Relaxed structures: In4AlAs4Sb

In In4AlAs4Sb, a fraction x of the Sb atoms was replaced by Bi. Every composition used one cell of 20 atoms with 2 of these sites, and the atoms and the lattice relaxed.

In4AlAs4Sb (Cm), relaxed in r2SCAN (VASP):
{"group": "Cm", "cell": {"a": 7.491, "b": 4.34, "c": 17.792, "beta": 97.97}, "sites": [["Al", "2a", 0.3465, 0.5, 0.5407], ["As", "2a", 0.0007, 0, 0.0023], ["As", "2a", 0.1014, 0.5, 0.8027], ["As", "2a", 0.3004, 0.5, 0.4016], ["As", "2a", 0.4009, 0, 0.2019], ["In", "2a", 0.0509, 0, 0.1522], ["In", "2a", 0.1506, 0.5, 0.9526], ["In", "2a", 0.2511, 0, 0.7526], ["In", "2a", 0.4503, 0, 0.3516], ["Sb", "2a", 0.1972, 0, 0.5918]]}

In4AlAs4Sb (Cm), relaxed in r2SCAN-L (VASP):
{"group": "Cm", "cell": {"a": 7.507, "b": 4.35, "c": 17.841, "beta": 97.99}, "sites": [["Al", "2a", 0.3447, 0.5, 0.5407], ["As", "2a", 0.0013, 0, 0.0024], ["As", "2a", 0.1033, 0.5, 0.8024], ["As", "2a", 0.299, 0.5, 0.4021], ["As", "2a", 0.4018, 0, 0.2022], ["In", "2a", 0.0518, 0, 0.1524], ["In", "2a", 0.1511, 0.5, 0.9525], ["In", "2a", 0.253, 0, 0.752], ["In", "2a", 0.4487, 0, 0.352], ["Sb", "2a", 0.1953, 0, 0.5912]]}

In8Al2As8BiSb (Pm), relaxed in PBEsol (VASP):
{"group": "Pm", "cell": {"a": 7.504, "b": 4.339, "c": 17.822, "beta": 97.98}, "sites": [["Al", "1a", 0.1586, 0, 0.4612], ["Al", "1b", 0.6481, 0.5, 0.4624], ["As", "1a", 0.202, 0, 0.6], ["As", "1a", 0.3966, 0, 0.1962], ["As", "1a", 0.5994, 0, 0.7999], ["As", "1a", 0.9995, 0, 0.9966], ["As", "1b", 0.0996, 0.5, 0.7981], ["As", "1b", 0.4994, 0.5, 0.998], ["As", "1b", 0.6999, 0.5, 0.601], ["As", "1b", 0.8994, 0.5, 0.1953], ["Bi", "1a", 0.8035, 0, 0.4068], ["In", "1a", 0.3481, 0, 0.0465], ["In", "1a", 0.5504, 0, 0.6509], ["In", "1a", 0.7468, 0, 0.2431], ["In", "1a", 0.9495, 0, 0.8473], ["In", "1b", 0.0504, 0.5, 0.6488], ["In", "1b", 0.2485, 0.5, 0.2465], ["In", "1b", 0.4485, 0.5, 0.8485], ["In", "1b", 0.8497, 0.5, 0.0457], ["Sb", "1b", 0.3022, 0.5, 0.4072]]}

In8Al2As8BiSb (Pm), relaxed in r2SCAN-L (VASP):
{"group": "Pm", "cell": {"a": 7.554, "b": 4.355, "c": 17.932, "beta": 98.08}, "sites": [["Al", "1a", 0.1563, 0, 0.4617], ["Al", "1b", 0.6439, 0.5, 0.4622], ["As", "1a", 0.0006, 0, 0.9964], ["As", "1a", 0.2032, 0, 0.5994], ["As", "1a", 0.3948, 0, 0.1966], ["As", "1a", 0.6018, 0, 0.7996], ["As", "1b", 0.102, 0.5, 0.7977], ["As", "1b", 0.5004, 0.5, 0.9981], ["As", "1b", 0.7007, 0.5, 0.5999], ["As", "1b", 0.8979, 0.5, 0.1952], ["Bi", "1a", 0.8018, 0, 0.4075], ["In", "1a", 0.3488, 0, 0.0468], ["In", "1a", 0.5518, 0, 0.6507], ["In", "1a", 0.745, 0, 0.2432], ["In", "1a", 0.9521, 0, 0.847], ["In", "1b", 0.0515, 0.5, 0.6484], ["In", "1b", 0.2463, 0.5, 0.2472], ["In", "1b", 0.451, 0.5, 0.8486], ["In", "1b", 0.8507, 0.5, 0.0456], ["Sb", "1b", 0.2996, 0.5, 0.4083]]}

In4AlAs4Bi (Cm), relaxed in r2SCAN (VASP):
{"group": "Cm", "cell": {"a": 7.517, "b": 4.379, "c": 17.939, "beta": 97.82}, "sites": [["Al", "2a", 0.3431, 0.5, 0.536], ["As", "2a", 0.0011, 0, 0.0032], ["As", "2a", 0.1026, 0.5, 0.8056], ["As", "2a", 0.3003, 0.5, 0.3984], ["As", "2a", 0.4009, 0, 0.2006], ["Bi", "2a", 0.1981, 0, 0.593], ["In", "2a", 0.0507, 0, 0.1521], ["In", "2a", 0.1511, 0.5, 0.9548], ["In", "2a", 0.2524, 0, 0.757], ["In", "2a", 0.4497, 0, 0.3492]]}

In4AlAs4Bi (Cm), relaxed in PBEsol (VASP):
{"group": "Cm", "cell": {"a": 7.489, "b": 4.37, "c": 17.875, "beta": 97.76}, "sites": [["Al", "2a", 0.3422, 0.5, 0.5361], ["As", "2a", 0.0015, 0, 0.0031], ["As", "2a", 0.1033, 0.5, 0.8057], ["As", "2a", 0.2999, 0.5, 0.3979], ["As", "2a", 0.4012, 0, 0.2004], ["Bi", "2a", 0.1974, 0, 0.5935], ["In", "2a", 0.0509, 0, 0.152], ["In", "2a", 0.1514, 0.5, 0.9549], ["In", "2a", 0.253, 0, 0.7572], ["In", "2a", 0.4493, 0, 0.349]]}

In4AlAs4Bi (Cm), relaxed in r2SCAN-L (VASP):
{"group": "Cm", "cell": {"a": 7.541, "b": 4.389, "c": 17.998, "beta": 97.83}, "sites": [["Al", "2a", 0.3431, 0.5, 0.5354], ["As", "2a", 0.0018, 0, 0.0035], ["As", "2a", 0.1045, 0.5, 0.8058], ["As", "2a", 0.2986, 0.5, 0.3984], ["As", "2a", 0.3999, 0, 0.2008], ["Bi", "2a", 0.1979, 0, 0.5924], ["In", "2a", 0.0498, 0, 0.1523], ["In", "2a", 0.152, 0.5, 0.9551], ["In", "2a", 0.2545, 0, 0.757], ["In", "2a", 0.448, 0, 0.3493]]}
